Tetragonal La2Mn4Al3GaC2 from first principles

La2Mn4Al3GaC2 was built from LaMn2Al2C (P4/mmm) by replacing 25% of the Al by Ga in an ordered pattern.

We optimised the atoms and lattice with plane-wave r2SCAN, keeping the symmetry. For comparison we relaxed it with PBEsol and the machine-learned potential MACE-MPA-0.

Computing times, on virtual CPUs of a shared AMD EPYC server
Method | k-points | One run
r2SCAN | 7×7×7 | 3.5 min on 1 CPU
PBEsol | 7×7×7 | 2.3 min on 1 CPU
MACE-MPA-0 | n/a | under 1 s on 1 CPU
PBEsol+DMFT (w2dynamics) | 6×6×6 | not given
One run is the wall time to compute the 12-atom cell from scratch, at fixed geometry with those k-points, plus any analysis of its bands, orbitals and charges, which differs between methods. DMFT's k-points and times are for primitive cells, which can have fewer atoms, and one run covers its bands and all the iterations of its loop.

r2SCAN tends to overstate a metal's moments. The formation energy's elemental references include diamond-cubic C and antiferromagnetic fcc Mn. Bulk La2Mn4Al3GaC2 was computed with parallel spins. At its relaxed geometry under PBEsol, the lower of two antiparallel starts ends within 15 meV per magnetic atom, so the true order is left open. That test may not hold for r2SCAN, which finds much larger moments.

The crystal is tetragonal, I4mm (No. 107), with a = 5.825 Å, c = 11.542 Å. Its sites are C 4b (0, 1/2, 0.2503); Ga 2a (0, 0, 0.1128); Al 2a (0, 0, 0.6183), 2a (0, 0, 0.3871), 2a (0, 0, 0.8817); Mn 8c (0.247, 0.247, 0.2495); La 4b (0, 1/2, 0.0006).

Property | Method and value
Formation energy (eV/atom) | r2SCAN gives −0.317, PBEsol gives −0.339, MACE-MPA-0 gives −0.354
Spin moment per atom (μB) | r2SCAN gives 0.87, PBEsol gives 0.25
Volume per atom (Å³) | r2SCAN gives 16.32, PBEsol gives 14.64, MACE-MPA-0 gives 15.29
Bulk modulus (GPa) | PBEsol gives 140, MACE-MPA-0 gives 105

It has no band gap in r2SCAN. Dynamical mean-field theory (PBEsol+DMFT in w2dynamics; U = 6 eV and J = 0.76 eV on Mn d; no 4f states) describes the paramagnet at 600 K. Such results depend on U and J. The paramagnet is a metal whose quasiparticles are damped, so its mass enhancement is rough. It has a mass enhancement of 3.4 and unscreened d moments of up to 1.6 μB.

At 0 K, r2SCAN finds no imaginary vibration at the zone centre, though MACE-MPA-0 finds a vibration that is very soft or unstable. Its r2SCAN energy of mixing from LaMn2Al2C and LaMn2Ga2C in the P4/mmm structure is −27 meV/atom.